Relaxed structures: WMo3S6Te2

The amount of Fe in WMo3S6Te2 was varied, by putting it in place of one Mo atom (site 3 of 3) in cells of 48 and 24 atoms. In each cell the atoms and the lattice relaxed.

WMo3S6Te2 (P3m1), relaxed in r2SCAN+rVV10 (our DFT code):
{"group": "P3m1", "cell": {"a": 3.259, "c": 25.854}, "sites": [["Mo", "1b", "1/3", "2/3", 0.881], ["Mo", "1c", "2/3", "1/3", 0.1188], ["Mo", "1c", "2/3", "1/3", 0.6445], ["S", "1b", "1/3", "2/3", 0.0596], ["S", "1b", "1/3", "2/3", 0.1779], ["S", "1b", "1/3", "2/3", 0.7025], ["S", "1c", "2/3", "1/3", 0.2975], ["S", "1c", "2/3", "1/3", 0.8218], ["S", "1c", "2/3", "1/3", 0.9401], ["Te", "1b", "1/3", "2/3", 0.5699], ["Te", "1c", "2/3", "1/3", 0.4306], ["W", "1b", "1/3", "2/3", 0.3558]]}

WMo3S6Te2 (P3m1), relaxed in rVV10 (our DFT code):
{"group": "P3m1", "cell": {"a": 3.306, "c": 25.87}, "sites": [["Mo", "1b", "1/3", "2/3", 0.8813], ["Mo", "1c", "2/3", "1/3", 0.1184], ["Mo", "1c", "2/3", "1/3", 0.6456], ["S", "1b", "1/3", "2/3", 0.0586], ["S", "1b", "1/3", "2/3", 0.1783], ["S", "1b", "1/3", "2/3", 0.7042], ["S", "1c", "2/3", "1/3", 0.2957], ["S", "1c", "2/3", "1/3", 0.8214], ["S", "1c", "2/3", "1/3", 0.9411], ["Te", "1b", "1/3", "2/3", 0.5697], ["Te", "1c", "2/3", "1/3", 0.4309], ["W", "1b", "1/3", "2/3", 0.3548]]}

WMo3S6Te2 (P3m1), relaxed in LDA+U (VASP):
{"group": "P3m1", "cell": {"a": 3.211, "c": 25.148}, "sites": [["Mo", "1b", "1/3", "2/3", 0.881], ["Mo", "1c", "2/3", "1/3", 0.1185], ["Mo", "1c", "2/3", "1/3", 0.6448], ["S", "1b", "1/3", "2/3", 0.0578], ["S", "1b", "1/3", "2/3", 0.1792], ["S", "1b", "1/3", "2/3", 0.7043], ["S", "1c", "2/3", "1/3", 0.2957], ["S", "1c", "2/3", "1/3", 0.8203], ["S", "1c", "2/3", "1/3", 0.9417], ["Te", "1b", "1/3", "2/3", 0.5679], ["Te", "1c", "2/3", "1/3", 0.433], ["W", "1b", "1/3", "2/3", 0.3557]]}

Fe substituting for Mo (site 3 of 3) in WMo3S6Te2 (P3m1), 8.33% Fe, spin-polarized, relaxed in r2SCAN+rVV10 (our DFT code):
{"group": "P3m1", "cell": {"a": 6.527, "c": 25.745}, "sites": [["Fe", "1a", 0, 0, 0.881], ["Mo", "1c", "2/3", "1/3", 0.1179], ["Mo", "1c", "2/3", "1/3", 0.6456], ["Mo", "3d", 0.1667, 0.3333, 0.118], ["Mo", "3d", 0.1667, 0.3334, 0.6456], ["Mo", "3d", 0.5003, 0.0007, 0.881], ["S", "1a", 0, 0, 0.0587], ["S", "1a", 0, 0, 0.1773], ["S", "1a", 0, 0, 0.7037], ["S", "1c", "2/3", "1/3", 0.297], ["S", "1c", "2/3", "1/3", 0.8217], ["S", "1c", "2/3", "1/3", 0.9403], ["S", "3d", 0.0002, 0.5001, 0.0586], ["S", "3d", 0.0002, 0.5001, 0.7038], ["S", "3d", 0.1642, 0.3283, 0.9387], ["S", "3d", 0.1642, 0.3284, 0.8233], ["S", "3d", 0.1667, 0.3333, 0.297], ["S", "3d", 0.5, 0.0001, 0.1773], ["Te", "1a", 0, 0, 0.5707], ["Te", "1c", "2/3", "1/3", 0.4305], ["Te", "3d", "1/6", 0.3333, 0.4305], ["Te", "3d", 0.5, 0.0001, 0.5707], ["W", "1a", 0, 0, 0.3555], ["W", "3d", 0.5, 0, 0.3555]]}

Fe substituting for Mo (site 3 of 3) in WMo3S6Te2 (P3m1), 8.33% Fe, spin-polarized, relaxed in rVV10 (our DFT code):
{"group": "P3m1", "cell": {"a": 6.62, "c": 25.756}, "sites": [["Fe", "1a", 0, 0, 0.8813], ["Mo", "1c", "2/3", "1/3", 0.1175], ["Mo", "1c", "2/3", "1/3", 0.6466], ["Mo", "3d", 0.1667, 0.3333, 0.1176], ["Mo", "3d", 0.1667, 0.3334, 0.6465], ["Mo", "3d", 0.5005, 0.001, 0.8813], ["S", "1a", 0, 0, 0.0576], ["S", "1a", 0, 0, 0.1777], ["S", "1a", 0, 0, 0.7053], ["S", "1c", "2/3", "1/3", 0.2954], ["S", "1c", "2/3", "1/3", 0.8211], ["S", "1c", "2/3", "1/3", 0.9414], ["S", "3d", 0.0003, 0.5002, 0.0575], ["S", "3d", 0.0004, 0.5002, 0.7054], ["S", "3d", 0.1631, 0.3262, 0.9393], ["S", "3d", 0.1632, 0.3264, 0.8232], ["S", "3d", 0.1667, 0.3333, 0.2954], ["S", "3d", 0.5001, 0.0001, 0.1776], ["Te", "1a", 0, 0, 0.5703], ["Te", "1c", "2/3", "1/3", 0.4311], ["Te", "3d", 0.1667, 0.3333, 0.4311], ["Te", "3d", 0.5, 0.0001, 0.5704], ["W", "1a", 0, 0, 0.3547], ["W", "3d", 0.5, 0, 0.3547]]}

Fe substituting for Mo (site 3 of 3) in WMo3S6Te2 (P3m1), 16.7% Fe, spin-polarized, relaxed in r2SCAN+rVV10 (our DFT code):
24
Lattice="3.262 0 0 -1.631 2.825 0 0 0 51.2007" pbc="T T T"
S 0 1.883 1.57
Mo 1.631 0.942 3.098
S 0 1.883 4.626
S 1.631 0.942 7.719
W 0 1.883 9.225
Te 1.631 0.942 11.157
Te 0 1.883 14.763
Mo 1.631 0.942 16.692
S 0 1.883 18.189
S 1.631 0.942 21.201
Fe 0 1.883 22.549
S 1.631 0.942 23.898
S 0 1.883 26.934
Mo 1.631 0.942 28.462
S 0 1.883 29.99
S 1.631 0.942 33.076
W 0 1.883 34.581
Te 1.631 0.942 36.514
Te 0 1.883 40.116
Mo 1.631 0.942 42.044
S 0 1.883 43.543
S 1.631 0.942 46.625
Mo 0 1.883 48.154
S 1.631 0.942 49.682

Fe substituting for Mo (site 3 of 3) in WMo3S6Te2 (P3m1), 16.7% Fe, spin-polarized, relaxed in rVV10 (our DFT code) (doubtful):
24
Lattice="3.3084 0 0 -1.6542 2.8652 0 0 0 51.1801" pbc="T T T"
S 0 1.91 1.546
Mo 1.654 0.955 3.093
S 0 1.91 4.641
S 1.654 0.955 7.682
W 0 1.91 9.209
Te 1.654 0.955 11.177
Te 0 1.91 14.774
Mo 1.654 0.955 16.738
S 0 1.91 18.253
S 1.654 0.955 21.228
Fe 0 1.91 22.554
S 1.654 0.955 23.877
S 0 1.91 26.865
Mo 1.654 0.955 28.413
S 0 1.91 29.96
S 1.654 0.955 33
W 0 1.91 34.526
Te 1.654 0.955 36.495
Te 0 1.91 40.087
Mo 1.654 0.955 42.05
S 0 1.91 43.566
S 1.654 0.955 46.595
Mo 0 1.91 48.143
S 1.654 0.955 49.69

Fe substituting for Mo (site 3 of 3) in WMo3S6Te2 (P3m1), 16.7% Fe, spin-polarized, relaxed in LDA+U (VASP):
24
Lattice="3.2194 0 0 -1.6097 2.7881 0 0 0 49.6754" pbc="T T T"
S 0 1.859 1.478
Mo 1.61 0.929 3
S 0 1.859 4.523
S 1.61 0.929 7.444
W 0 1.859 8.95
Te 1.61 0.929 10.891
Te 0 1.859 14.288
Mo 1.61 0.929 16.22
S 0 1.859 17.711
S 1.61 0.929 20.525
Fe 0 1.859 21.875
S 1.61 0.929 23.225
S 0 1.859 26.063
Mo 1.61 0.929 27.586
S 0 1.859 29.109
S 1.61 0.929 32.038
W 0 1.859 33.546
Te 1.61 0.929 35.485
Te 0 1.859 38.873
Mo 1.61 0.929 40.804
S 0 1.859 42.296
S 1.61 0.929 45.202
Mo 0 1.859 46.725
S 1.61 0.929 48.247
